Computed properties of SrCaCo8Sn4 (I422)

SrCaCo8Sn4 was derived from SrCaNi8Sn4 (I422) by replacing Ni by Co.

The geometry is from r2SCAN (VASP, 450 eV cutoff) under symmetry constraints. Single-point runs followed with PBEsol+SOC (VASP). Values from PBEsol (VASP) and the machine-learned potential SevenNet-0 follow a separate relaxation.

Computing times, on virtual CPUs of a shared AMD EPYC server
Method | k-points | One run
r2SCAN (VASP) | 6×6×6 | not given
PBEsol (VASP) | 6×6×6 | not given
PBEsol+SOC (VASP) | 6×6×6 | not given
TPSS (VASP) | 6×6×6 | not given
SevenNet-0 | n/a | under 1 s on 1 CPU
PBEsol+DMFT (w2dynamics) | 6×6×6 | 15 min on 8 CPUs
One run is the wall time to compute the 14-atom cell from scratch, at fixed geometry with those k-points, plus any analysis of its bands, orbitals and charges, which differs between methods. DMFT's k-points and times are for primitive cells, which can have fewer atoms, and one run covers its bands and all the iterations of its loop.

r2SCAN tends to overstate a metal's moments. The density of states is a broadened average over interpolated bands, and can be 20% or more from the value at the Fermi level itself. Bulk SrCaCo8Sn4 was computed with parallel spins. At its relaxed geometry under PBEsol, one antiparallel start ends about 50 meV per magnetic atom higher, and no other order was tried. That test may not hold for r2SCAN, which finds much larger moments.

Tetragonal, I422 (No. 97), with a = 8.078 Å, c = 7.546 Å
Ca 2b (0, 0, 1/2)
Co 16k (0.380, 0.124, 0.092)
Sr 2a (0, 0, 0)
Sn 8j (0.175, 0.325, 1/4)

Formation energy (eV/atom): r2SCAN gives −0.076, PBEsol gives −0.116, SevenNet-0 gives −0.121
Spin moment per atom (μB): r2SCAN gives 0.98, PBEsol gives 0.65, PBEsol+SOC gives 0.75
Volume per atom (Å³): r2SCAN gives 17.59, PBEsol gives 16.61, SevenNet-0 gives 16.99
Bulk modulus (GPa): SevenNet-0 gives 82
Density of states within 0.4 eV of E_F (states/eV per atom): r2SCAN gives 0.76, PBEsol gives 1.19, PBEsol+SOC gives 1.21

It has no band gap in r2SCAN, and the states at the Fermi level are mainly Co d. r2SCAN-L in the program VASP has no result, as it failed a test of convergence. Dynamical mean-field theory (PBEsol+DMFT in w2dynamics; U = 7.3 eV and J = 0.88 eV on Co d) describes the paramagnet at 600 K. Such results depend on U and J. The paramagnet is a Fermi liquid. It has a mass enhancement of 2.2 and no large unscreened d moment.

At 0 K, SevenNet-0 finds no imaginary vibration at the zone centre.